Relaxed structures from a DFT study of O on Se's site in GeAsSe (Pnna)

They can include metastable forms and reference structures, such as a clean host or a free molecule. Learned potentials proposed many of the starting structures, and made any amorphous part.

A periodic cell (As16Ge16OSe15), relaxed in r2SCAN+rVV10:
48
Lattice="10.1717 0 0 0 10.1885 0 0 0 11.9088" pbc="T T T"
Se 0.426 8.575 1.296
Se 7.246 1.518 1.357
Se 2.184 1.63 1.365
Se 5.458 8.546 1.355
As 9.756 4.156 1.521
As 8.034 5.912 1.531
As 4.654 4.221 1.623
As 2.928 5.963 1.559
Ge 1.282 10.183 2.801
Ge 6.39 10.106 2.863
Ge 8.663 2.51 2.986
Ge 9.262 7.498 2.953
Ge 4.023 7.614 3.008
Ge 3.531 2.598 3.081
Ge 1.158 5.175 3.113
Ge 6.36 5.098 3.175
O 0.317 6.548 3.946
As 9.763 0.823 4.407
As 8.112 9.161 4.444
As 2.909 9.279 4.425
As 4.655 0.842 4.464
Se 7.278 3.5 4.656
Se 2.067 3.636 4.689
Se 5.455 6.684 4.673
Se 2.82 6.682 7.231
Se 8.009 6.687 7.247
Se 4.691 3.511 7.267
Se 9.797 3.52 7.295
As 2.142 0.938 7.531
As 7.244 0.924 7.503
As 5.496 9.346 7.492
As 0.404 9.358 7.504
Ge 3.775 5.126 8.731
Ge 8.877 5.113 8.77
Ge 6.116 2.576 8.938
Ge 1.48 7.677 8.928
Ge 6.583 7.655 8.9
Ge 1.033 2.583 8.982
Ge 3.819 0.027 9.102
Ge 8.894 0.027 9.113
As 5.439 6.016 10.329
As 2.115 4.292 10.382
As 7.173 4.277 10.362
As 0.366 6.017 10.355
Se 4.709 1.617 10.605
Se 9.775 1.618 10.624
Se 2.924 8.61 10.579
Se 7.978 8.607 10.579

A periodic cell (As16Ge16OSe15, charge +2), relaxed in r2SCAN+rVV10:
48
Lattice="10.1717 0 0 0 10.1885 0 0 0 11.9088" pbc="T T T"
Se 2.084 1.476 1.441
Se 7.328 1.542 1.405
As 9.762 4.151 1.432
As 7.933 5.793 1.359
As 3.141 5.978 1.354
Se 5.573 8.631 1.409
As 4.657 4.062 1.557
Se 0.656 8.247 1.643
Ge 1.283 5.264 2.779
Ge 8.725 7.591 2.836
Ge 6.317 0.09 2.95
Ge 8.756 2.542 3.023
Ge 4.125 7.603 2.985
Ge 3.412 2.609 3.099
Ge 6.327 4.976 3.132
Ge 1.321 10.15 3.067
O 0.482 7.03 3.162
As 9.77 0.881 4.546
As 3.027 9.22 4.541
As 4.6 0.957 4.57
Se 1.991 3.889 4.603
Se 5.477 6.581 4.643
As 8.026 9.316 4.562
Se 7.378 3.554 4.679
Se 4.668 3.491 7.285
Se 9.803 3.501 7.307
Se 2.85 6.68 7.289
Se 7.989 6.658 7.262
As 7.197 0.868 7.512
As 0.415 9.331 7.505
As 5.45 9.288 7.548
As 2.147 0.923 7.55
Ge 3.773 5.094 8.772
Ge 8.877 5.09 8.775
Ge 6.089 2.547 8.95
Ge 6.594 7.63 8.935
Ge 1.028 2.562 8.994
Ge 1.466 7.661 8.956
Ge 8.893 0.003 9.09
Ge 3.788 0.013 9.156
As 5.451 5.992 10.344
As 7.176 4.249 10.364
As 2.093 4.27 10.401
As 0.352 5.996 10.366
Se 4.713 1.589 10.642
Se 9.749 1.595 10.614
Se 2.842 8.63 10.648
Se 8.017 8.596 10.592

A periodic cell (As16Ge16OSe15, charge -2), relaxed in r2SCAN+rVV10:
48
Lattice="10.1717 0 0 0 10.1885 0 0 0 11.9088" pbc="T T T"
As 4.586 4.342 1.313
Se 0.372 8.681 1.257
Se 2.136 1.668 1.386
As 8.076 5.932 1.422
As 2.862 6.07 1.405
Se 5.451 8.639 1.385
Se 7.126 1.51 1.468
As 9.753 4.125 1.492
Ge 1.278 0.039 2.821
Ge 6.293 5.109 2.931
Ge 9.26 7.52 2.884
Ge 3.966 7.622 2.932
Ge 8.628 2.525 2.997
Ge 1.188 5.205 3.023
Ge 3.71 2.622 3.055
Ge 6.302 10.106 3.053
O 0.312 6.572 3.858
As 9.76 0.871 4.436
As 8.162 9.147 4.443
As 2.836 9.175 4.436
Se 5.406 6.614 4.539
Se 7.21 3.612 4.563
Se 2.094 3.75 4.617
As 4.592 0.665 4.771
As 5.563 9.41 7.215
Se 4.75 3.571 7.343
Se 9.794 3.585 7.316
Se 2.973 6.619 7.334
Se 7.897 6.673 7.334
As 2.115 0.947 7.448
As 7.302 0.95 7.442
As 0.428 9.298 7.455
Ge 8.844 5.141 8.825
Ge 3.887 0.012 8.891
Ge 6.19 2.544 8.938
Ge 1.037 2.58 8.945
Ge 3.876 5.096 8.944
Ge 1.538 7.663 8.914
Ge 6.41 7.702 9.03
Ge 8.913 10.161 9.065
As 7.276 4.133 10.449
As 2.072 4.254 10.421
As 0.385 6.044 10.366
Se 4.736 1.528 10.514
Se 3.005 8.663 10.49
Se 9.827 1.556 10.582
As 5.536 5.85 10.62
Se 8.096 8.594 10.605

A periodic cell (As32Ge32OSe31), relaxed in r2SCAN+rVV10:
96
Lattice="10.1717 10.1885 0 10.1717 -10.1885 0 10.1717 0 -11.9088" pbc="T T T"
Se 15.634 -1.615 -10.562
Se 20.745 -1.611 -10.611
Se 25.811 -1.617 -10.592
Se 22.539 1.588 -10.589
Se 27.606 1.559 -10.586
Se 20.716 8.578 -10.586
Se 17.466 1.51 -10.547
Se 12.347 1.604 -10.538
As 19.931 -6.008 -10.39
As 18.205 -4.243 -10.374
As 23.29 -4.207 -10.353
As 14.876 -5.991 -10.34
As 13.128 -4.247 -10.333
As 14.836 4.208 -10.309
As 19.956 4.181 -10.322
As 18.213 5.929 -10.339
Ge 11.45 -0.024 -9.087
Ge 21.631 -0.012 -9.116
Ge 26.706 -0.027 -9.094
Ge 16.575 -0.074 -9.037
Ge 18.854 -7.665 -8.937
Ge 19.444 -2.688 -8.928
Ge 14.212 -2.565 -8.904
Ge 24.395 -2.555 -8.92
Ge 18.853 2.509 -8.895
Ge 23.942 2.534 -8.913
Ge 19.302 7.62 -8.92
Ge 21.523 -4.999 -8.798
Ge 13.707 2.592 -8.846
Ge 16.545 -5.097 -8.75
Ge 16.529 5.085 -8.73
Ge 21.621 5.079 -8.73
O 20.685 -3.627 -7.957
As 18.315 -1 -7.455
As 8.037 -0.892 -7.488
As 13.124 -0.881 -7.476
As 23.289 -0.885 -7.506
As 19.978 0.831 -7.488
As 9.775 0.86 -7.5
As 14.862 0.878 -7.457
As 25.034 0.855 -7.487
Se 17.459 -6.69 -7.269
Se 10.545 -3.507 -7.248
Se 15.643 -3.509 -7.248
Se 17.436 3.487 -7.246
Se 22.537 3.492 -7.246
Se 12.259 3.644 -7.232
Se 15.635 6.693 -7.246
Se 14.867 3.498 -4.663
Se 13.011 6.683 -4.66
Se 14.885 -6.697 -4.637
Se 7.982 -3.499 -4.645
Se 13.062 -3.51 -4.646
Se 18.188 -3.517 -4.646
Se 9.784 3.485 -4.625
Se 19.97 3.496 -4.638
As 5.474 -0.864 -4.39
As 10.559 -0.869 -4.396
As 15.658 -0.874 -4.419
As 20.739 -0.868 -4.387
As 7.224 0.879 -4.391
As 12.304 0.878 -4.405
As 17.401 0.877 -4.42
As 22.482 0.878 -4.382
Ge 8.887 -5.091 -3.159
Ge 13.976 -5.095 -3.158
Ge 13.96 5.104 -3.185
Ge 8.891 5.086 -3.136
Ge 11.211 -7.632 -2.963
Ge 6.577 -2.539 -2.979
Ge 11.665 -2.54 -2.979
Ge 16.761 -2.545 -3.001
Ge 11.214 2.548 -2.964
Ge 6.126 2.553 -2.963
Ge 16.292 2.556 -2.999
Ge 11.652 7.647 -2.961
Ge 3.812 0.009 -2.777
Ge 8.896 0.006 -2.784
Ge 13.988 0.003 -2.814
Ge 19.063 0.014 -2.798
As 10.556 -4.208 -1.561
As 15.645 -4.199 -1.568
As 12.313 4.233 -1.551
As 17.375 4.234 -1.563
As 15.628 5.981 -1.576
As 12.306 -5.951 -1.543
As 7.209 4.235 -1.533
As 10.558 5.969 -1.538
Se 9.785 -8.58 -1.304
Se 2.907 -1.595 -1.303
Se 7.984 -1.592 -1.307
Se 13.083 -1.583 -1.322
Se 18.152 -1.585 -1.322
Se 4.715 1.607 -1.29
Se 9.805 1.596 -1.291
Se 14.89 1.6 -1.325

A periodic cell (As32Ge32OSe31, charge -2), relaxed in r2SCAN+rVV10:
96
Lattice="10.1717 10.1885 0 10.1717 -10.1885 0 10.1717 0 -11.9088" pbc="T T T"
Se 20.687 -1.479 -10.665
Se 25.859 -1.526 -10.675
Se 10.61 -1.572 -10.551
Se 22.583 1.633 -10.625
Se 27.654 1.615 -10.607
As 14.742 4.375 -10.609
As 23.222 -4.045 -10.483
Se 17.33 1.478 -10.459
Se 12.387 1.648 -10.465
As 19.964 -5.951 -10.417
As 18.209 -4.207 -10.398
Se 15.607 -1.596 -10.425
As 19.931 4.171 -10.356
As 18.266 5.994 -10.432
As 14.889 -5.942 -10.349
As 13.121 -4.22 -10.319
Ge 24.388 -2.459 -9.051
Ge 26.756 0.015 -9.127
Ge 21.612 0.073 -9.143
Ge 18.919 -7.618 -8.954
Ge 19.425 -2.606 -8.979
Ge 11.534 0.012 -9.038
Ge 16.456 5.132 -8.977
Ge 18.776 2.539 -8.911
Ge 23.986 2.56 -8.938
Ge 19.333 7.64 -8.94
Ge 16.575 -5.075 -8.755
Ge 21.557 -4.895 -8.845
Ge 14.187 -2.599 -8.804
Ge 16.497 -0.068 -8.834
Ge 13.87 2.714 -8.779
Ge 21.605 5.049 -8.755
O 20.687 -3.513 -8.031
As 23.298 -0.836 -7.575
As 8.076 -0.859 -7.508
As 9.809 0.905 -7.499
As 19.967 0.902 -7.492
As 25.065 0.878 -7.522
As 13.074 -0.962 -7.362
As 18.365 -0.981 -7.418
Se 17.337 3.606 -7.352
Se 15.619 6.722 -7.418
Se 17.498 -6.672 -7.286
Se 10.524 -3.556 -7.255
Se 22.573 3.495 -7.262
Se 15.658 -3.562 -7.193
As 14.815 0.756 -7.177
Se 12.195 3.802 -7.244
Se 14.86 3.567 -4.755
Se 7.97 -3.471 -4.667
As 15.766 -0.776 -4.726
Se 20.026 3.576 -4.676
Se 13.01 6.712 -4.659
Se 13.191 -3.576 -4.583
Se 18.224 -3.512 -4.61
As 17.486 0.971 -4.553
Se 9.757 3.473 -4.58
Se 14.939 -6.671 -4.501
As 12.269 0.898 -4.491
As 10.58 -0.901 -4.436
As 20.744 -0.861 -4.407
As 5.469 -0.843 -4.382
As 7.235 0.882 -4.37
As 22.489 0.894 -4.391
Ge 8.928 -5.036 -3.178
Ge 13.952 5.109 -3.212
Ge 14.091 0.015 -3.07
Ge 16.337 2.612 -3.14
Ge 8.859 5.09 -3.099
Ge 11.222 -7.601 -2.983
Ge 14.079 -5.084 -2.953
Ge 6.556 -2.538 -2.992
Ge 11.752 -2.53 -3.011
Ge 16.614 -2.542 -2.997
Ge 11.22 2.526 -2.969
Ge 11.634 7.659 -2.961
Ge 19.03 0.03 -2.855
Ge 6.166 2.508 -2.867
Ge 3.799 0.017 -2.771
Ge 8.925 -0.034 -2.805
As 10.596 -4.156 -1.569
As 12.322 4.225 -1.569
As 17.391 4.244 -1.63
As 15.624 5.97 -1.598
As 12.283 -5.957 -1.494
Se 14.94 1.595 -1.51
As 10.567 5.97 -1.536
Se 9.777 -8.56 -1.362
Se 18.182 -1.555 -1.361
Se 13.217 -1.504 -1.45
As 7.29 4.145 -1.436
As 15.74 -4.309 -1.28
Se 2.9 -1.592 -1.301
Se 7.963 -1.598 -1.317
Se 9.863 1.513 -1.284
Se 4.708 1.561 -1.236

A periodic cell (As16Ge16OSe15), relaxed in HSE06:
48
Lattice="10.1717 0 0 0 10.1885 0 0 0 11.9088" pbc="T T T"
Se 0.437 8.559 1.307
Se 7.234 1.518 1.374
Se 2.164 1.633 1.388
Se 5.478 8.544 1.354
As 9.753 4.146 1.553
As 4.654 4.21 1.64
As 8.044 5.9 1.551
As 2.942 5.953 1.587
Ge 1.28 10.172 2.802
Ge 6.392 10.098 2.866
Ge 8.655 2.495 2.996
Ge 9.281 7.483 2.957
Ge 4.047 7.617 2.999
Ge 3.522 2.591 3.085
Ge 1.163 5.17 3.121
Ge 6.363 5.091 3.177
O 0.33 6.545 3.936
As 4.663 0.841 4.447
As 9.769 0.813 4.401
As 8.127 9.16 4.418
As 2.929 9.287 4.397
Se 7.266 3.487 4.644
Se 2.059 3.624 4.682
Se 5.465 6.686 4.661
Se 2.833 6.694 7.242
Se 4.677 3.508 7.274
Se 9.778 3.51 7.307
Se 8.008 6.707 7.263
As 2.134 0.934 7.547
As 7.232 0.931 7.525
As 0.402 9.368 7.524
As 5.494 9.368 7.501
Ge 3.769 5.127 8.723
Ge 8.873 5.121 8.762
Ge 6.096 2.584 8.94
Ge 1.485 7.678 8.925
Ge 6.588 7.68 8.897
Ge 1.018 2.585 8.98
Ge 3.816 0.032 9.105
Ge 8.89 0.038 9.116
As 7.166 4.287 10.338
As 0.364 6.017 10.338
As 5.446 6.024 10.291
As 2.105 4.298 10.358
Se 4.692 1.63 10.595
Se 9.762 1.629 10.617
Se 2.935 8.599 10.561
Se 7.994 8.607 10.568

A periodic cell (As16Ge16OSe15, charge -2), relaxed in HSE06:
48
Lattice="10.1717 0 0 0 10.1885 0 0 0 11.9088" pbc="T T T"
As 4.575 4.354 1.319
Se 0.381 8.689 1.272
Se 2.129 1.686 1.395
As 8.087 5.927 1.441
As 2.865 6.079 1.429
Se 5.476 8.64 1.423
Se 7.101 1.504 1.503
As 9.744 4.12 1.509
Ge 1.298 0.047 2.815
Ge 6.289 5.106 2.93
Ge 9.279 7.515 2.889
Ge 3.986 7.626 2.944
Ge 8.617 2.521 3.004
Ge 3.723 2.617 3.045
Ge 1.188 5.194 3.023
Ge 6.318 10.099 3.088
O 0.325 6.567 3.832
As 9.767 0.856 4.412
As 8.185 9.144 4.444
As 2.842 9.182 4.427
Se 7.179 3.598 4.546
Se 5.426 6.614 4.535
Se 2.102 3.731 4.588
As 4.596 0.657 4.775
As 5.572 9.412 7.212
Se 9.772 3.577 7.329
Se 2.984 6.628 7.344
As 7.304 0.953 7.446
Se 4.739 3.587 7.353
Se 7.908 6.716 7.366
As 2.1 0.948 7.453
As 0.425 9.317 7.478
Ge 8.841 5.155 8.818
Ge 3.881 0.001 8.869
Ge 6.176 2.547 8.927
Ge 1.014 2.574 8.944
Ge 3.868 5.108 8.945
Ge 1.539 7.662 8.905
Ge 6.401 7.712 9.043
Ge 8.893 10.152 9.068
As 7.268 4.146 10.425
As 2.055 4.259 10.4
As 0.384 6.048 10.352
Se 4.72 1.517 10.479
Se 3.034 8.639 10.458
Se 9.809 1.545 10.568
As 5.534 5.851 10.613
Se 8.113 8.57 10.592

A periodic cell (As16Ge16OSe15, charge +2), relaxed in HSE06:
48
Lattice="10.1717 0 0 0 10.1885 0 0 0 11.9088" pbc="T T T"
Se 7.289 1.576 1.414
As 9.745 4.133 1.439
As 7.934 5.787 1.38
As 3.151 5.984 1.367
Se 5.606 8.63 1.411
Se 2.07 1.506 1.454
As 4.662 4.069 1.571
Se 0.659 8.21 1.693
Ge 1.285 5.234 2.771
Ge 6.327 0.081 2.943
Ge 8.731 7.561 2.867
Ge 8.741 2.529 3.026
Ge 4.162 7.606 2.976
Ge 3.41 2.617 3.105
Ge 6.332 4.975 3.142
Ge 1.347 10.153 3.06
O 0.478 7.001 3.167
As 4.606 0.948 4.543
As 9.772 0.861 4.525
As 3.062 9.216 4.522
As 8.036 9.306 4.535
Se 1.973 3.879 4.585
Se 5.523 6.605 4.632
Se 7.354 3.521 4.667
Se 4.667 3.497 7.296
Se 9.787 3.496 7.316
Se 2.86 6.705 7.293
Se 7.99 6.682 7.283
As 7.194 0.871 7.529
As 0.402 9.353 7.536
As 2.138 0.918 7.566
As 5.447 9.317 7.57
Ge 3.774 5.112 8.756
Ge 8.875 5.099 8.768
Ge 6.081 2.548 8.949
Ge 6.584 7.64 8.931
Ge 1.464 7.663 8.948
Ge 1.014 2.563 8.995
Ge 8.88 0.013 9.108
Ge 3.777 0.013 9.163
As 7.169 4.259 10.34
As 0.354 5.994 10.349
As 5.451 5.995 10.327
As 2.097 4.282 10.37
Se 4.708 1.594 10.63
Se 9.747 1.599 10.616
Se 2.851 8.603 10.628
Se 8.008 8.587 10.576

A periodic cell (As16Ge16OSe15), relaxed in DD-RSH-CAM:
48
Lattice="10.1717 0 0 0 10.1885 0 0 0 11.9088" pbc="T T T"
Se 5.477 8.541 1.346
Se 0.44 8.552 1.311
Se 7.238 1.516 1.379
Se 2.153 1.63 1.39
As 8.047 5.901 1.544
As 9.755 4.141 1.561
As 4.647 4.214 1.642
As 2.933 5.96 1.576
Ge 1.271 10.171 2.809
Ge 6.387 10.094 2.865
Ge 8.656 2.488 3.008
Ge 9.293 7.469 2.964
Ge 4.049 7.617 2.993
Ge 3.514 2.589 3.086
Ge 1.165 5.175 3.128
Ge 6.369 5.087 3.178
O 0.327 6.534 3.914
As 9.778 0.818 4.431
As 8.134 9.162 4.415
As 2.939 9.296 4.397
As 4.672 0.853 4.463
Se 7.264 3.482 4.655
Se 2.064 3.632 4.692
Se 5.471 6.688 4.656
Se 2.829 6.695 7.231
Se 4.67 3.508 7.269
Se 9.771 3.51 7.301
Se 8.012 6.709 7.255
As 2.131 0.932 7.537
As 7.231 0.935 7.525
As 0.399 9.363 7.512
As 5.495 9.367 7.495
Ge 3.766 5.131 8.716
Ge 8.869 5.119 8.759
Ge 6.092 2.592 8.94
Ge 1.487 7.678 8.921
Ge 6.592 7.678 8.894
Ge 1.013 2.585 8.976
Ge 3.815 0.034 9.103
Ge 8.893 0.038 9.116
As 0.364 6.016 10.337
As 5.442 6.026 10.293
As 2.106 4.295 10.358
As 7.166 4.29 10.35
Se 4.692 1.631 10.596
Se 9.764 1.629 10.619
Se 2.94 8.599 10.56
Se 7.992 8.611 10.569

A periodic cell (As16Ge16OSe15, charge -2), relaxed in DD-RSH-CAM:
48
Lattice="10.1717 0 0 0 10.1885 0 0 0 11.9088" pbc="T T T"
As 4.569 4.354 1.317
Se 0.392 8.692 1.276
Se 2.123 1.689 1.381
As 8.086 5.93 1.445
As 2.865 6.088 1.43
Se 5.481 8.641 1.435
Se 7.102 1.5 1.505
As 9.745 4.118 1.503
Ge 1.301 0.056 2.817
Ge 6.281 5.111 2.938
Ge 9.295 7.511 2.895
Ge 8.61 2.529 3.009
Ge 3.711 2.623 3.038
Ge 1.185 5.2 3.021
Ge 3.986 7.633 2.955
Ge 6.331 10.097 3.101
O 0.328 6.558 3.797
As 9.765 0.862 4.421
As 2.839 9.191 4.442
As 8.197 9.134 4.469
Se 7.177 3.61 4.559
Se 2.103 3.745 4.596
Se 5.42 6.617 4.55
As 4.603 0.662 4.788
As 5.568 9.402 7.19
Se 4.737 3.585 7.342
Se 9.762 3.586 7.324
Se 2.973 6.612 7.325
As 2.087 0.943 7.45
As 7.304 0.941 7.443
Se 7.896 6.707 7.354
As 0.42 9.3 7.461
Ge 8.826 5.154 8.821
Ge 3.886 0 8.857
Ge 6.175 2.546 8.92
Ge 1.006 2.58 8.941
Ge 3.865 5.105 8.937
Ge 1.547 7.658 8.901
Ge 6.414 7.72 9.048
Ge 8.902 10.147 9.069
As 0.383 6.043 10.348
As 7.262 4.137 10.438
As 2.059 4.255 10.409
Se 4.728 1.511 10.475
Se 3.043 8.642 10.453
Se 9.805 1.549 10.57
As 5.538 5.854 10.605
Se 8.127 8.571 10.607

A periodic cell (As16Ge16OSe15, charge +2), relaxed in DD-RSH-CAM:
48
Lattice="10.1717 0 0 0 10.1885 0 0 0 11.9088" pbc="T T T"
Se 2.069 1.481 1.449
Se 7.298 1.579 1.409
As 9.757 4.134 1.435
As 7.94 5.785 1.384
As 3.155 5.989 1.362
Se 5.608 8.63 1.407
As 4.657 4.063 1.567
Se 0.664 8.203 1.696
Ge 1.287 5.248 2.771
Ge 6.335 0.082 2.938
Ge 8.738 7.563 2.869
Ge 8.742 2.537 3.027
Ge 4.16 7.614 2.976
Ge 3.399 2.613 3.103
Ge 6.33 4.969 3.143
O 0.466 6.998 3.132
Ge 1.346 10.144 3.072
As 4.611 0.948 4.549
As 9.761 0.855 4.53
As 3.061 9.217 4.541
Se 1.976 3.892 4.591
Se 5.523 6.605 4.63
As 8.027 9.295 4.555
Se 7.357 3.526 4.678
Se 4.66 3.501 7.289
Se 9.777 3.493 7.317
Se 2.857 6.702 7.279
Se 7.991 6.68 7.267
As 7.192 0.878 7.533
As 0.405 9.347 7.525
As 2.136 0.919 7.563
As 5.453 9.31 7.556
Ge 3.764 5.111 8.752
Ge 8.867 5.099 8.766
Ge 6.598 7.641 8.931
Ge 1.476 7.665 8.947
Ge 1.01 2.565 8.996
Ge 6.069 2.556 8.953
Ge 8.885 0.013 9.111
Ge 3.783 0.013 9.159
As 0.355 5.992 10.345
As 5.449 5.995 10.322
As 2.096 4.277 10.382
As 7.169 4.257 10.354
Se 4.698 1.598 10.635
Se 9.742 1.603 10.62
Se 2.86 8.61 10.632
Se 8.011 8.594 10.588
